Pb2NiWO6 (I4/m)

Pb2NiWO6 was built from Sr2NiWO6 (I4/m) by replacing Sr by Pb.

We optimised the atoms and lattice with plane-wave r2SCAN in VASP, keeping the symmetry. We then ran mBJ (VASP) on the result. For comparison we relaxed it with PBE (VASP).

Computing times, on virtual CPUs of a shared server
Method | k-points | One run
r2SCAN (VASP) | 6×6×6 | not given
r2SCAN (GPAW) | 6×6×6 | 11 min on 8 CPUs
PBE (VASP) | 6×6×6 | not given
mBJ (VASP) | 6×6×6 | not given
One run is the wall time to compute the 10-atom cell from scratch, at fixed geometry with those k-points, plus any analysis of its bands, orbitals and charges, which differs between methods.

Spin-orbit coupling is left out of the properties listed below, though the crystal holds Pb and W. Bulk Pb2NiWO6 was computed with parallel spins. At its relaxed geometry under PBE, one antiparallel start ends within 15 meV per magnetic atom, so the true order is left open.

The crystal is tetragonal (I4/m). Its primitive cell in JSON:
{"lattice_angstrom": [[-2.7959, 2.7959, 4.0118], [2.7959, -2.7959, 4.0118], [2.7959, 2.7959, -4.0118]], "species": ["O", "O", "O", "O", "O", "O", "Ni", "Pb", "Pb", "W"], "fractional": [[0.2226, 0.2945, 0.5171], [0.2945, 0.7774, 0.0719], [0.7774, 0.7055, 0.4829], [0.7055, 0.2226, 0.9281], [0.2589, 0.2589, 0.0], [0.7411, 0.7411, 0.0], [0.0, 0.0, 0.0], [0.75, 0.25, 0.5], [0.25, 0.75, 0.5], [0.5, 0.5, 0.0]]}

Band gap (eV): r2SCAN gives 2.25, mBJ gives 3.08, PBE gives 1.07
Formation energy (eV/atom): r2SCAN gives −1.728, PBE gives −1.464
Spin moment per atom (μB): r2SCAN gives 0.20, mBJ gives 0.20, PBE gives 0.20
Volume per atom (Å³): r2SCAN gives 12.54, PBE gives 12.86

In r2SCAN the valence edge is mainly Ni d and O p; the conduction edge is mainly Ni d and W d.

At 0 K, the machine-learned potential MACE-MPA-0 finds it unstable, with imaginary vibration at the zone centre (down to 57i cm⁻¹).